Relaxed structures: TiTa6W5

One point defect at a time was put into TiTa6W5: Ta vacancy (next to 1 Ti and 7 W); Ti-on-Ta antisite (next to 1 Ti and 7 W); Ti-on-W antisite (site 1 of 3). The perfect cell has 24 atoms. Its lattice was held, and the atoms relaxed.

TiTa6W5 (Immm), relaxed in r2SCAN+SOC:
{"group": "Immm", "cell": {"a": 4.562, "b": 6.472, "c": 13.728}, "sites": [["Ta", "4h", 0, 0.2452, 0.5], ["Ta", "8l", 0, 0.2527, 0.1684], ["Ti", "2a", 0, 0, 0], ["W", "2d", 0, 0.5, 0], ["W", "4i", 0, 0, 0.3325], ["W", "4j", 0, 0.5, 0.3371]]}

A neutral Ta vacancy (next to 1 Ti and 7 W) in TiTa6W5 (Immm), 24-atom cell, relaxed in r2SCAN:
23
Lattice="4.5607 6.4701 0 4.5607 -6.4701 0 -2.2804 -3.2351 -6.8676" pbc="T T T"
W 2.297 -6.5 -6.864
Ta -0.022 -4.873 -6.86
W 2.271 0.003 -6.866
Ti 6.832 -2.997 -6.552
W 4.489 -6.529 -4.578
Ta 2.281 -4.893 -4.568
W -0.02 -3.236 -4.637
W 4.582 -3.236 -4.633
Ta 2.269 -1.609 -4.556
W 4.624 -0.065 -4.606
Ta 2.277 1.558 -4.552
W 6.838 -3.191 -2.385
Ta 4.568 -4.849 -2.297
W 2.278 -3.241 -2.318
Ta 0.007 -1.612 -2.286
Ta 4.56 -1.64 -2.333
W 2.283 0.007 -2.266
W 6.828 -0.021 -2.283
Ta 4.555 1.632 -2.343
Ta 6.868 -1.646 -0.005
Ti 4.583 -0.051 -0.004
Ta 2.322 1.644 -0.028
Ta 6.804 1.655 -0.032

A neutral Ta vacancy (next to 1 Ti and 7 W) in TiTa6W5 (Immm), 24-atom cell, relaxed in PBEsol:
23
Lattice="4.5388 6.4289 0 4.5388 -6.4289 0 -2.2694 -3.2145 -6.8216" pbc="T T T"
W 2.283 -6.46 -6.813
Ta -0.014 -4.838 -6.815
Ti 6.798 -3.023 -6.569
W -0.027 -3.214 -4.598
W 4.568 -3.211 -4.591
W 4.595 -0.057 -4.571
W 4.475 -6.478 -4.549
Ta 2.27 -4.854 -4.538
Ta 2.259 -1.602 -4.527
Ta 2.267 1.552 -4.521
W 6.804 -3.173 -2.353
Ta 4.544 -4.817 -2.283
W 2.268 -3.22 -2.299
Ta 0.003 -1.601 -2.273
Ta 4.542 -1.625 -2.307
W 2.268 0.005 -2.255
W 6.804 -0.02 -2.271
Ta 4.534 1.62 -2.32
Ta 6.827 -1.629 -0.004
Ti 4.558 -0.042 -0.003
Ta 2.304 1.633 -0.025
Ta 6.774 1.638 -0.025
W 4.53 3.221 0

A neutral Ta vacancy (next to 1 Ti and 7 W) in TiTa6W5 (Immm), 24-atom cell, relaxed in r2SCAN+SOC:
23
Lattice="4.5624 6.4721 0 4.5624 -6.4721 0 -2.2812 -3.236 -6.864" pbc="T T T"
W 2.297 -6.499 -6.861
Ta -0.024 -4.874 -6.857
Ti 6.837 -2.988 -6.533
W 4.49 -6.53 -4.576
Ta 2.281 -4.89 -4.568
W -0.019 -3.235 -4.629
W 4.582 -3.237 -4.626
Ta 2.27 -1.609 -4.555
W 4.626 -0.066 -4.604
Ta 2.278 1.555 -4.552
W 6.841 -3.192 -2.385
Ta 4.569 -4.852 -2.295
W 2.279 -3.243 -2.317
Ta 0.01 -1.613 -2.283
Ta 4.559 -1.642 -2.329
W 2.284 0.006 -2.268
W 6.829 -0.023 -2.291
Ta 4.556 1.631 -2.343
Ta 6.873 -1.646 -0.007
Ti 4.584 -0.052 -0.004
Ta 2.324 1.644 -0.031
Ta 6.806 1.653 -0.035
W 4.554 3.238 0

A neutral Ti-on-Ta antisite (next to 1 Ti and 7 W) in TiTa6W5 (Immm), 24-atom cell, relaxed in r2SCAN:
24
Lattice="4.5607 6.4701 0 4.5607 -6.4701 0 -2.2804 -3.2351 -6.8676" pbc="T T T"
Ta 4.56 -4.883 -6.866
Ti 6.839 -3.227 -6.855
Ta -0.006 -1.586 -6.86
Ta 4.567 -1.584 -6.854
Ta 2.28 -4.887 -4.552
W -0.001 -3.238 -4.641
W 4.562 -3.236 -4.636
Ta 2.28 -1.601 -4.554
W -0.002 -0.003 -4.567
W 4.562 -0.001 -4.568
Ta 2.28 1.607 -4.552
Ti 6.842 -1.594 -4.547
Ta 4.562 -4.835 -2.314
W 2.279 -3.235 -2.303
Ta -0.013 -1.634 -2.327
Ta 4.573 -1.634 -2.328
Ta 4.56 1.635 -2.314
W 2.281 3.234 -2.303
W 2.279 0 -2.237
W 6.843 0 -2.228
W 4.56 -3.229 -0.002
Ta 2.28 -1.648 -0.003
Ti 4.563 -0.006 0
W 4.56 3.234 -0.002

A neutral Ti-on-Ta antisite (next to 1 Ti and 7 W) in TiTa6W5 (Immm), 24-atom cell, relaxed in PBEsol:
24
Lattice="4.5388 6.4289 0 4.5388 -6.4289 0 -2.2694 -3.2145 -6.8216" pbc="T T T"
Ta 4.538 -4.844 -6.82
Ti 6.807 -3.206 -6.812
Ta -0.007 -1.583 -6.814
Ta 4.546 -1.583 -6.81
W -0.003 -3.216 -4.598
W 4.541 -3.213 -4.593
Ta 2.269 -4.852 -4.526
Ta 2.269 -1.594 -4.528
Ti 6.809 -1.587 -4.518
W -0.003 -0.004 -4.54
W 4.542 -0.002 -4.54
Ta 2.269 1.601 -4.526
Ta 4.54 -4.808 -2.295
W 2.269 -3.214 -2.284
Ta -0.013 -1.621 -2.307
Ta 4.552 -1.62 -2.307
Ta 4.538 1.621 -2.295
W 2.27 3.215 -2.285
W 2.268 -0.001 -2.232
W 6.81 -0.001 -2.225
W 4.538 -3.212 0
Ta 2.269 -1.629 -0.001
Ti 4.541 -0.005 0
W 4.539 3.215 -0.002

A neutral Ti-on-Ta antisite (next to 1 Ti and 7 W) in TiTa6W5 (Immm), 24-atom cell, relaxed in r2SCAN+SOC:
24
Lattice="4.5624 6.4721 0 4.5624 -6.4721 0 -2.2812 -3.236 -6.864" pbc="T T T"
Ta 4.563 -4.885 -6.863
Ti 6.842 -3.228 -6.85
Ta -0.006 -1.585 -6.857
Ta 4.568 -1.586 -6.852
W -0.002 -3.239 -4.635
W 4.564 -3.237 -4.629
Ta 2.281 -1.602 -4.552
W -0.001 -0.003 -4.566
W 4.563 0 -4.566
Ta 2.281 -4.886 -4.55
Ti 6.844 -1.594 -4.543
Ta 2.281 1.606 -4.55
Ta 4.564 -4.837 -2.313
W 2.28 -3.237 -2.301
Ta -0.012 -1.635 -2.325
Ta 4.574 -1.634 -2.325
Ta 4.561 1.635 -2.313
W 2.282 3.235 -2.3
W 2.28 -0.001 -2.24
W 6.845 0.001 -2.23
W 4.562 -3.23 -0.002
Ta 2.281 -1.648 -0.003
Ti 4.565 -0.006 0
W 4.563 3.234 -0.003

A neutral Ti-on-W antisite (site 1 of 3) in TiTa6W5 (Immm), 24-atom cell, relaxed in r2SCAN:
{"group": "C2/m", "cell": {"a": 7.916, "b": 13.735, "c": 7.916, "beta": 109.64}, "sites": [["Ta", "4i", 0.1229, 0, 0.8708], ["Ta", "4i", 0.1291, 0.5, 0.377], ["Ta", "8j", 0.1242, 0.1684, 0.3764], ["Ta", "8j", 0.1243, 0.3297, 0.8749], ["Ti", "2b", 0, 0.5, 0], ["Ti", "4i", 0.2462, 0.5, 0.754], ["W", "2c", 0, 0, 0.5], ["W", "4g", 0, 0.1628, 0], ["W", "4h", 0, 0.3365, 0.5], ["W", "8j", 0.248, 0.3344, 0.2481]]}

A neutral Ti-on-W antisite (site 1 of 3) in TiTa6W5 (Immm), 24-atom cell, relaxed in PBEsol:
{"group": "C2/m", "cell": {"a": 7.87, "b": 13.643, "c": 7.87, "beta": 109.56}, "sites": [["Ta", "4i", 0.1231, 0, 0.8716], ["Ta", "4i", 0.1282, 0.5, 0.3769], ["Ta", "8j", 0.1244, 0.3303, 0.8749], ["Ta", "8j", 0.1244, 0.1681, 0.3762], ["Ti", "2b", 0, 0.5, 0], ["Ti", "4i", 0.2463, 0.5, 0.7537], ["W", "2c", 0, 0, 0.5], ["W", "4g", 0, 0.1634, 0], ["W", "4h", 0, 0.3358, 0.5], ["W", "8j", 0.2483, 0.3343, 0.2483]]}

A neutral Ti-on-W antisite (site 1 of 3) in TiTa6W5 (Immm), 24-atom cell, relaxed in r2SCAN+SOC:
{"group": "C2/m", "cell": {"a": 7.919, "b": 13.728, "c": 7.919, "beta": 109.64}, "sites": [["Ta", "4i", 0.123, 0.5, 0.371], ["Ta", "4i", 0.1289, 0, 0.877], ["Ta", "8j", 0.1242, 0.3315, 0.8764], ["Ta", "8j", 0.1244, 0.1703, 0.3749], ["Ti", "2c", 0, 0, 0.5], ["Ti", "4i", 0.2467, 0, 0.2537], ["W", "2b", 0, 0.5, 0], ["W", "4g", 0, 0.1638, 0], ["W", "4h", 0, 0.337, 0.5], ["W", "8j", 0.2482, 0.1657, 0.7483]]}
